Relaxed structures: Sc3SiSe2

One point defect at a time was put into Sc3SiSe2: Sc vacancy (site 1 of 2); Sc vacancy (site 2 of 2); H interstitial. The perfect cell has 36 atoms. Its lattice was held, and the atoms relaxed.

A neutral Sc vacancy (site 1 of 2) in Sc3SiSe2 (C2/c), 36-atom cell, relaxed in r2SCAN:
{"group": "P-1", "cell": {"a": 8.627, "b": 8.627, "c": 10.983, "alpha": 71.82, "beta": 71.82, "gamma": 84.38}, "sites": [["Sc", "1g", 0, 0.5, 0.5], ["Sc", "2i", 0.0003, 0.8412, 0.1547], ["Sc", "2i", 0.0088, 0.1688, 0.32], ["Sc", "2i", 0.3185, 0.1695, 0.0099], ["Sc", "2i", 0.3302, 0.8301, 0.8352], ["Sc", "2i", 0.3316, 0.49, 0.1734], ["Sc", "2i", 0.333, 0.8327, 0.3331], ["Sc", "2i", 0.3331, 0.1776, 0.4891], ["Sc", "2i", 0.3396, 0.4998, 0.6599], ["Se", "2i", 0.0005, 0.1653, 0.5827], ["Se", "2i", 0.0036, 0.4968, 0.7479], ["Se", "2i", 0.3307, 0.8371, 0.5829], ["Se", "2i", 0.3334, 0.1664, 0.7496], ["Se", "2i", 0.3368, 0.4994, 0.9152], ["Se", "2i", 0.3379, 0.831, 0.0827], ["Si", "2i", 0.0035, 0.8304, 0.916], ["Si", "2i", 0.332, 0.503, 0.4161], ["Si", "2i", 0.3363, 0.1631, 0.2499]]}

A neutral Sc vacancy (site 1 of 2) in Sc3SiSe2 (C2/c), 36-atom cell, relaxed in PBEsol:
{"group": "P-1", "cell": {"a": 8.52, "b": 8.52, "c": 10.832, "alpha": 71.84, "beta": 71.84, "gamma": 84.4}, "sites": [["Sc", "1g", 0, 0.5, 0.5], ["Sc", "2i", 0.0005, 0.8419, 0.157], ["Sc", "2i", 0.007, 0.1691, 0.3232], ["Sc", "2i", 0.3221, 0.1686, 0.0074], ["Sc", "2i", 0.331, 0.8306, 0.8347], ["Sc", "2i", 0.333, 0.4923, 0.1712], ["Sc", "2i", 0.3333, 0.8328, 0.3331], ["Sc", "2i", 0.3334, 0.1754, 0.4916], ["Sc", "2i", 0.3374, 0.4998, 0.6619], ["Se", "2i", 0.0005, 0.1651, 0.5829], ["Se", "2i", 0.0026, 0.4956, 0.7514], ["Se", "2i", 0.3307, 0.8367, 0.5829], ["Se", "2i", 0.3323, 0.4992, 0.9166], ["Se", "2i", 0.3331, 0.1661, 0.7498], ["Se", "2i", 0.3377, 0.8311, 0.0827], ["Si", "2i", 0.0028, 0.8256, 0.9175], ["Si", "2i", 0.3324, 0.5025, 0.4161], ["Si", "2i", 0.336, 0.1637, 0.2498]]}

A neutral Sc vacancy (site 2 of 2) in Sc3SiSe2 (C2/c), 36-atom cell, relaxed in r2SCAN:
35
Lattice="1.1174 -5.7935 6.2931 1.1174 5.7935 6.2931 -8.9996 0 6.2951" pbc="T T T"
Sc 0.436 -0.92 3.164
Sc -2.689 0.903 3.19
Si -1.677 -0.976 4.749
Se -5.069 0.959 4.723
Sc -0.569 -2.858 6.295
Sc -3.805 -0.89 6.302
Sc -7.425 0.903 6.301
Sc -3.91 2.885 6.301
Sc -0.471 4.836 6.298
Si 0.542 -4.804 7.859
Se -2.823 -2.942 7.869
Se -6.194 -0.971 7.858
Se 0.566 -0.971 7.868
Si -2.775 1.011 7.851
Se -6.204 2.867 7.859
Se 0.576 2.873 7.882
Sc -5.072 -2.896 9.444
Sc -1.783 -0.895 9.424
Sc -4.958 0.91 9.423
Sc -1.682 2.889 9.433
Sc 1.638 -2.902 9.456
Se -7.32 -2.871 11.013
Se -0.595 -2.836 10.997
Si -3.951 -1.007 11.02
Se -7.26 0.964 10.969
Se -0.571 0.958 11.032
Se -3.949 2.944 11.025
Si -7.326 4.798 11.014
Sc -6.132 -0.887 12.581
Sc -2.936 0.9 12.583
Sc -6.232 2.877 12.585
Se -1.706 -0.95 14.17
Si -5.076 0.997 14.162
Sc -4.065 -0.911 15.736
Sc -7.256 0.895 15.701

A neutral Sc vacancy (site 2 of 2) in Sc3SiSe2 (C2/c), 36-atom cell, relaxed in PBEsol:
35
Lattice="1.1067 -5.723 6.2139 1.1067 5.723 6.2139 -8.8755 0 6.2092" pbc="T T T"
Sc 0.455 -0.926 3.111
Sc -2.686 0.911 3.139
Si -1.634 -0.916 4.726
Se -5.002 0.945 4.661
Sc -0.555 -2.834 6.221
Sc -3.79 -0.898 6.228
Sc -7.301 0.904 6.211
Sc -3.862 2.856 6.215
Sc -0.485 4.771 6.221
Se 0.545 -0.932 7.749
Si -2.687 0.991 7.727
Si 0.539 -4.75 7.761
Se -2.781 -2.906 7.769
Se -6.11 -0.958 7.756
Se -6.116 2.832 7.755
Se 0.556 2.818 7.764
Sc -4.999 -2.863 9.32
Sc 1.623 -2.858 9.325
Sc -1.725 -0.914 9.316
Sc -4.894 0.908 9.292
Sc -1.645 2.874 9.334
Se -7.175 0.953 10.827
Se -7.219 -2.838 10.866
Se -0.56 -2.836 10.882
Si -3.89 -0.989 10.874
Se -0.556 0.946 10.893
Se -3.887 2.904 10.879
Si -7.223 4.744 10.867
Sc -6.061 -0.89 12.415
Sc -2.863 0.901 12.421
Sc -6.136 2.844 12.417
Se -1.673 -0.941 13.992
Si -5 0.981 13.977
Sc -3.978 -0.913 15.529
Sc -7.168 0.899 15.504

A neutral H interstitial in Sc3SiSe2 (C2/c), 36-atom cell, relaxed in r2SCAN:
37
Lattice="1.1174 -5.7935 6.2931 1.1174 5.7935 6.2931 -8.9996 0 6.2951" pbc="T T T"
Sc 0.432 -0.872 3.153
Sc -2.718 0.93 3.163
Si -1.705 -0.974 4.733
Sc -0.582 -2.864 6.308
Sc -3.842 -0.87 6.311
Sc -0.7 0.933 6.306
Si 0.536 -4.76 7.881
Se -2.831 -2.908 7.878
Se -6.206 -0.925 7.877
Se 0.536 -0.927 7.879
Si -2.836 1.033 7.884
Se -6.211 2.866 7.883
Se 0.534 2.885 7.879
Sc -5.073 -2.853 9.469
Sc 1.659 -2.869 9.451
Sc -1.823 -0.869 9.451
Sc -4.973 0.918 9.468
Sc -1.706 2.923 9.457
Se -3.963 -4.809 11.03
Se -7.334 -2.815 11.043
Se -0.591 -2.824 11.026
Si -3.951 -0.975 11.019
Se -7.342 0.985 11.023
Se -0.609 0.991 11.046
Se -3.966 2.983 11.014
Sc -6.328 -4.874 12.596
Sc -2.838 -2.876 12.603
Sc -6.076 -0.85 12.61
Sc 0.659 -0.873 12.595
Sc -2.992 0.922 12.615
Sc -6.22 2.937 12.575
H -4.392 -0.217 13.643
Se -1.697 -0.932 14.171
Si -5.155 1.143 14.219
Sc -4.09 -0.851 15.717
Sc -7.257 0.932 15.768
Si -6.219 -0.967 17.306

A neutral H interstitial in Sc3SiSe2 (C2/c), 36-atom cell, relaxed in PBEsol:
37
Lattice="1.1067 -5.723 6.2139 1.1067 5.723 6.2139 -8.8755 0 6.2092" pbc="T T T"
Sc 0.449 -0.874 3.11
Sc -2.702 0.932 3.126
Si -1.679 -0.959 4.672
Sc -0.569 -2.829 6.227
Sc -3.808 -0.872 6.232
Sc -0.666 0.934 6.223
Si 0.533 -4.706 7.782
Se -2.786 -2.869 7.779
Se -6.118 -0.917 7.774
Se 0.533 -0.916 7.778
Si -2.793 1.017 7.785
Se -6.124 2.836 7.78
Se 0.536 2.849 7.778
Sc 1.641 -2.833 9.333
Sc -1.769 -0.869 9.33
Sc -4.923 0.92 9.347
Sc -1.675 2.887 9.335
Sc -4.992 -2.814 9.35
Se -3.904 -4.75 10.89
Se -7.227 -2.785 10.893
Se -0.577 -2.789 10.888
Si -3.889 -0.955 10.883
Se -7.238 0.974 10.877
Se -0.597 0.978 10.91
Se -3.906 2.947 10.871
Sc -6.214 -4.802 12.431
Sc -2.791 -2.841 12.444
Sc -6.018 -0.853 12.444
Sc 0.636 -0.874 12.44
Sc -6.132 2.907 12.404
Sc -2.917 0.933 12.451
H -4.311 -0.238 13.432
Se -1.669 -0.918 13.993
Si -5.076 1.119 14.035
Sc -4.003 -0.853 15.52
Sc -7.18 0.928 15.569
Si -6.128 -0.948 17.082
